Ti6CuP2 (P-62m)

This crystal was modelled from Zr6CuP2 (P-62m) by replacing Zr by Ti.

Method
PBEsol: plane-wave DFT (our DFT code), gave the structure
HSE06: hybrid DFT (our DFT code), relaxed for itself
PET-MAD-S 1.6: machine-learned potential, relaxed for itself
r2SCAN: meta-GGA DFT (our DFT code), relaxed for itself

Computing times, on virtual CPUs of a shared AMD EPYC server
Method | k-points | One run
PBEsol (our DFT code) | 5×5×9 | 22 s on 1 CPU
r2SCAN (our DFT code) | 5×5×9 | 26 s on 1 CPU
TM (VASP) | 5×5×9 | not given
HSE06 (our DFT code) | 5×5×9 | 83 s on 4 CPUs
PET-MAD-S 1.6 | n/a | under 1 s on 1 CPU
PBEsol+DMFT (w2dynamics) | 12×8×8 | not given
One run is the wall time to compute the 9-atom cell from scratch, at fixed geometry with those k-points, plus any analysis of its bands, orbitals and charges, which differs between methods. DMFT's k-points and times are for primitive cells, which can have fewer atoms, and one run covers its bands and all the iterations of its loop.

The formation energy's elemental references include orthorhombic P. HSE06 tends to make a metal's bands too wide and its moments too large, so a GGA is often nearer to measurement. The density of states is a broadened average over interpolated bands, and can be 20% or more from the value at the Fermi level itself.

Structure
The crystal is hexagonal (P-62m). Its primitive cell in extended XYZ format, in Å:
9
Lattice="6.7265 0 0 -3.3632 5.8253 0 0 0 3.348" pbc="T T T"
P 0 3.884 1.674
P 3.363 1.942 1.674
Cu 0 0 0
Ti 2.786 0 0
Ti 1.97 3.412 0
Ti -1.393 2.413 0
Ti 4.975 0 1.674
Ti 0.876 1.516 1.674
Ti -2.488 4.309 1.674

Properties
Property | Method and value
Formation energy (eV/atom) | PBEsol gives −0.774, HSE06 gives −0.757, PET-MAD-S 1.6 gives −0.766, r2SCAN gives −0.778
Volume per atom (Å³) | PBEsol gives 14.58, HSE06 gives 14.78, PET-MAD-S 1.6 gives 14.95, r2SCAN gives 14.95
Bulk modulus (GPa) | PBEsol gives 159, HSE06 gives 162, PET-MAD-S 1.6 gives 147, r2SCAN gives 155
Density of states at E_F (states/eV per atom) | PBEsol gives 0.83, HSE06 gives 0.55, r2SCAN gives 0.75
Shear modulus (GPa) | PBEsol gives 91, HSE06 gives 100, PET-MAD-S 1.6 gives 80, r2SCAN gives 94
Debye temperature from elasticity (K) | PBEsol gives 567, HSE06 gives 592, PET-MAD-S 1.6 gives 534, r2SCAN gives 575

It has no band gap in PBEsol, and the states at the Fermi level are mainly Ti d. It has none in HSE06 either. Dynamical mean-field theory (PBEsol+DMFT in w2dynamics; U = 9.4 eV and J = 0.98 eV on Cu d; U = 3.7 eV and J = 0.57 eV on Ti d; a static U of 2 eV on P p) describes the paramagnet at 600 K. Such results depend on U and J, and some true Mott insulators stay metals. The paramagnet is a Fermi liquid. It has a mass enhancement of 1.2 and no large unscreened d moment.

Stability
At 0 K, PBEsol finds no imaginary vibration at the zone centre.